Relaxed structures: CaScPt4

In CaScPt4, one Ca atom in 4 was replaced by Na, Ti or Sr. All runs used one cell of 24 atoms, in which the atoms and the lattice relaxed.

CaScPt4 (F-43m), relaxed in PBEsol (VASP):
{"group": "F-43m", "cell": {"a": 7.512}, "sites": [["Ca", "4b", 0, 0, 0.5], ["Pt", "16e", 0.125, 0.125, 0.125], ["Sc", "4d", 0.25, 0.25, 0.75]]}

Na substituting for Ca in CaScPt4 (F-43m), 1 in 4, relaxed in PBEsol (VASP):
{"group": "P-43m", "cell": {"a": 7.499}, "sites": [["Ca", "3d", 0, 0, 0.5], ["Na", "1b", 0.5, 0.5, 0.5], ["Pt", "4e", 0.1246, 0.1246, 0.1246], ["Pt", "12i", 0.125, 0.3747, 0.3747], ["Sc", "4e", 0.262, 0.262, 0.738]]}

Ti substituting for Ca in CaScPt4 (F-43m), 1 in 4, relaxed in PBEsol (VASP):
{"group": "Cmm2", "cell": {"a": 10.54, "b": 10.652, "c": 7.42}, "sites": [["Ca", "2b", 0, 0.5, 0.4992], ["Ca", "4c", 0.25, 0.25, 0.0001], ["Pt", "4d", 0.1232, 0, 0.0918], ["Pt", "4d", 0.1275, 0.5, 0.1524], ["Pt", "4e", 0, 0.122, 0.8269], ["Pt", "4e", 0, 0.3735, 0.9037], ["Pt", "8f", 0.1268, 0.2802, 0.6232], ["Pt", "8f", 0.2126, 0.124, 0.3776], ["Sc", "4d", 0.2483, 0, 0.7445], ["Sc", "4e", 0, 0.2511, 0.2566], ["Ti", "2a", 0, 0, 0.5006]]}

Sr substituting for Ca in CaScPt4 (F-43m), 1 in 4, relaxed in PBEsol (VASP):
{"group": "P-43m", "cell": {"a": 7.533}, "sites": [["Ca", "3d", 0, 0, 0.5], ["Pt", "4e", 0.1249, 0.1249, 0.1249], ["Pt", "12i", 0.1221, 0.3736, 0.3736], ["Sc", "4e", 0.2454, 0.2454, 0.7546], ["Sr", "1b", 0.5, 0.5, 0.5]]}
